Computed properties of MgAg2SiTe4 (I-42m)

The starting structure is a calculated one, made by putting other elements into a structure from the Materials Project or the Crystallography Open Database and relaxing it with the learned potential PET-OMat.

We optimised the atoms and lattice with plane-wave HSE06 in VASP, keeping the symmetry. For comparison we relaxed it with r2SCAN (VASP) and the machine-learned potential PET-OMAD-S.

Computing times, on virtual CPUs of a shared Intel Xeon server
Method | k-points | One run
HSE06 (VASP) | 3×3×3 | not given
r2SCAN (VASP) | 6×6×6 | not given
r2SCAN+D3(BJ) (GPAW) | 6×6×6 | 6 min on 4 CPUs
M08-SO (VASP) | 3×3×3 | not given
PET-OMAD-S | n/a | under 1 s on 1 CPU
One run is the wall time to compute the 8-atom cell from scratch, at fixed geometry with those k-points, plus any analysis of its bands, orbitals and charges, which differs between methods. Semilocal runs correct the energies, forces and stresses of HSE06 (VASP) for a coarse k-mesh, and a single run's time leaves them out.

Spin-orbit coupling is left out of the properties listed below, though the crystal holds Te. The HSE06 k-mesh is coarse, which can put its gap about 0.05 eV off.

The crystal is tetragonal (I-42m). Its primitive cell in extended XYZ format, in Å:
8
Lattice="0 6.3496 -4.443 0 6.3496 4.443 4.443 -6.3496 0" pbc="T T T"
Mg 0 0 0
Si 0 6.35 0
Ag 2.221 3.175 2.221
Ag 2.221 3.175 -2.221
Te 0 4.844 2.031
Te 2.412 1.506 0
Te 0 4.844 -2.031
Te 2.031 7.855 0

Band gap (eV): HSE06 gives 1.43, r2SCAN gives 0.96
Formation energy (eV/atom): HSE06 gives −0.380, r2SCAN gives −0.333, PET-OMAD-S gives −0.207
Volume per atom (Å³): HSE06 gives 31.34, r2SCAN gives 31.26, PET-OMAD-S gives 30.59
Bulk modulus (GPa): PET-OMAD-S gives 44
Harmonic-mean electron mass (m_e): HSE06 gives 0.155, r2SCAN gives 0.146

In HSE06 the gap is direct; the valence edge is mainly Te p and Ag d. M08-SO typically makes a semiconductor's gap 1.7 eV too wide. The hybrid M08-SO in the program VASP disagrees on the band gap, giving 3.01 eV. Local-orbital LDA in the program SIESTA disagrees on the band gap, giving 0.53 eV.

At 0 K, PBEsol in the program VASP finds no imaginary vibration at the zone centre.